Orthorhombic ScTaInAs from first principles

The starting structure is that of ZrSi (Pnma), with Si replaced by equal parts of In and As and Zr replaced by equal parts of Sc and Ta in one ordered arrangement.

The geometry is from r2SCAN (VASP, 450 eV cutoff) under symmetry constraints. Values from PBEsol (VASP) and the machine-learned potential PET-OMAD-S follow a separate relaxation.

Computing times, on virtual CPUs of a shared Intel Xeon server
Method | k-points | One run
r2SCAN (VASP) | 11×5×7 | not given
r2SCAN (GPAW) | 11×5×7 | 3.2 min on 8 CPUs
PBEsol (VASP) | 11×5×7 | not given
PET-OMAD-S | n/a | under 1 s on 1 CPU
One run is the wall time to compute the 8-atom cell from scratch, at fixed geometry with those k-points, plus any analysis of its bands, orbitals and charges, which differs between methods.

A machine-learned potential finds that this structure, once disturbed, distorts and gains at least 124 meV per atom. The density of states is a broadened average over interpolated bands, and can be 20% or more from the value at the Fermi level itself.

The crystal is orthorhombic (Pmmn). Its primitive cell in fractional coordinates:
a, b, c = 3.515, 8.569, 5.566 Å; α, β, γ = 90°, 90°, 90°
Sc 0.5 0.8901 0.75
Sc 0 0.1099 0.25
As 0.5 0.8775 0.25
As 0 0.1225 0.75
In 0 0.6083 0.75
In 0.5 0.3917 0.25
Ta 0 0.6635 0.25
Ta 0.5 0.3365 0.75

Property | Method and value
Formation energy (eV/atom) | r2SCAN gives −0.369, PBEsol gives −0.293, PET-OMAD-S gives −0.326
Volume per atom (Å³) | r2SCAN gives 20.96, PBEsol gives 20.34, PET-OMAD-S gives 20.29
Density of states at E_F (states/eV per atom) | r2SCAN gives 0.44, PBEsol gives 0.51

It has no band gap in r2SCAN, and the states at the Fermi level are mainly Ta d and Sc d.

At 0 K, PET-OMAD-S finds it unstable, with imaginary vibration at the zone centre (down to 48i cm⁻¹).